Relaxed structures: HfZrGe2

Films of HfZrGe2 with (010) faces were cut to different thicknesses. Each has the bulk's composition, and bare surfaces. Indices refer to the conventional cell of the ordered crystal (Pmc21). The in-plane lattice was held at the bulk's, and all atoms relaxed.

HfZrGe2 (Pmc21), relaxed in r2SCAN+D3(BJ):
{"group": "Pmc2_1", "cell": {"a": 3.896, "b": 5.343, "c": 6.996}, "sites": [["Ge", "2a", 0, 0.4044, 0.629], ["Ge", "2b", 0.5, 0.0959, 0.7244], ["Hf", "2a", 0, 0.1168, 0.9992], ["Zr", "2b", 0.5, 0.3821, 0.3542]]}

The (010) surface of HfZrGe2 (Pmc21), 5.3 Å film, relaxed in r2SCAN:
8
Lattice="7.0319 0 0 0 3.9171 0 0 0 17.3163" pbc="T T F"
Ge 6.007 0 6.383
Zr 1.094 1.959 6.836
Ge 5.521 1.959 7.971
Hf 3.504 0 8.051
Hf 7.019 0 9.265
Ge 2.005 1.959 9.345
Zr 4.61 1.959 10.48
Ge 2.491 0 10.934

The (010) surface of HfZrGe2 (Pmc21), 5.3 Å film, relaxed in PBEsol:
8
Lattice="6.9623 0 0 0 3.8961 0 0 0 17.3163" pbc="T T F"
Ge 5.958 0 6.35
Zr 1.09 1.948 6.868
Ge 5.452 1.948 7.943
Hf 3.466 0 8.099
Hf 6.948 0 9.218
Ge 1.971 1.948 9.374
Zr 4.571 1.948 10.448
Ge 2.476 0 10.966

The (010) surface of HfZrGe2 (Pmc21), 5.3 Å film, relaxed in r2SCAN+D3(BJ):
8
Lattice="6.996 0 0 0 3.8963 0 0 0 17.3163" pbc="T T F"
Ge 5.975 0 6.377
Zr 1.103 1.948 6.827
Hf 3.477 0 8.049
Ge 5.489 1.948 7.967
Hf 6.975 0 9.267
Ge 1.99 1.948 9.349
Zr 4.601 1.948 10.49
Ge 2.477 0 10.94

The (010) surface of HfZrGe2 (Pmc21), 10.7 Å film, relaxed in r2SCAN+D3(BJ):
16
Lattice="6.996 0 0 0 3.8963 0 0 0 22.645" pbc="T T F"
Ge 5.906 0 6.397
Zr 1.08 1.948 6.728
Hf 3.439 0 7.973
Ge 5.49 1.948 8.016
Ge 1.948 1.948 9.229
Hf 0.031 0 9.273
Zr 4.571 1.948 10.615
Ge 2.625 0 10.816
Ge 6.123 0 11.829
Zr 1.073 1.948 12.03
Hf 3.529 0 13.372
Ge 5.446 1.948 13.416
Ge 1.992 1.948 14.629
Hf 6.937 0 14.672
Zr 4.578 1.948 15.917
Ge 2.408 0 16.249

The (010) surface of HfZrGe2 (Pmc21), 16.0 Å film, relaxed in r2SCAN:
24
Lattice="7.0319 0 0 0 3.9171 0 0 0 27.9737" pbc="T T F"
Ge 5.94 0 6.375
Zr 1.062 1.959 6.695
Hf 3.454 0 7.951
Ge 5.491 1.959 7.993
Hf 0.026 0 9.226
Ge 1.945 1.959 9.182
Zr 4.589 1.959 10.62
Ge 2.633 0 10.784
Ge 6.15 0 11.796
Zr 1.045 1.959 11.961
Hf 3.537 0 13.347
Ge 5.475 1.959 13.452
Ge 1.959 1.959 14.521
Hf 0.021 0 14.627
Zr 4.561 1.959 16.013
Ge 2.634 0 16.177
Ge 6.149 0 17.19
Zr 1.073 1.959 17.354
Hf 3.542 0 18.747
Ge 5.46 1.959 18.791
Hf 6.97 0 20.022
Ge 1.975 1.959 19.981
Zr 4.578 1.959 21.279
Ge 2.424 0 21.599

The (010) surface of HfZrGe2 (Pmc21), 16.0 Å film, relaxed in PBEsol:
24
Lattice="6.9623 0 0 0 3.8961 0 0 0 27.9737" pbc="T T F"
Ge 5.889 0 6.408
Zr 1.055 1.948 6.753
Hf 3.426 0 8.005
Ge 5.437 1.948 8.037
Ge 1.931 1.948 9.222
Hf 0.024 0 9.252
Zr 4.536 1.948 10.647
Ge 2.6 0 10.812
Ge 6.084 0 11.808
Zr 1.032 1.948 11.974
Hf 3.499 0 13.357
Ge 5.421 1.948 13.453
Ge 1.94 1.948 14.521
Hf 0.018 0 14.617
Zr 4.514 1.948 16
Ge 2.603 0 16.165
Ge 6.081 0 17.162
Zr 1.055 1.948 17.326
Hf 3.505 0 18.722
Ge 5.412 1.948 18.751
Ge 1.956 1.948 19.937
Hf 6.907 0 19.969
Zr 4.536 1.948 21.22
Ge 2.408 0 21.566

The (010) surface of HfZrGe2 (Pmc21), 16.0 Å film, relaxed in r2SCAN+D3(BJ):
24
Lattice="6.996 0 0 0 3.8963 0 0 0 27.9737" pbc="T T F"
Ge 5.909 0 6.387
Zr 1.066 1.948 6.71
Hf 3.436 0 7.966
Ge 5.464 1.948 8.008
Hf 0.02 0 9.245
Ge 1.935 1.948 9.2
Zr 4.566 1.948 10.63
Ge 2.618 0 10.792
Ge 6.118 0 11.809
Zr 1.042 1.948 11.97
Hf 3.515 0 13.347
Ge 5.446 1.948 13.451
Ge 1.948 1.948 14.523
Hf 0.017 0 14.627
Zr 4.54 1.948 16.004
Ge 2.62 0 16.165
Ge 6.116 0 17.181
Zr 1.068 1.948 17.344
Hf 3.518 0 18.729
Ge 5.433 1.948 18.773
Hf 6.934 0 20.007
Ge 1.966 1.948 19.966
Zr 4.564 1.948 21.264
Ge 2.411 0 21.587
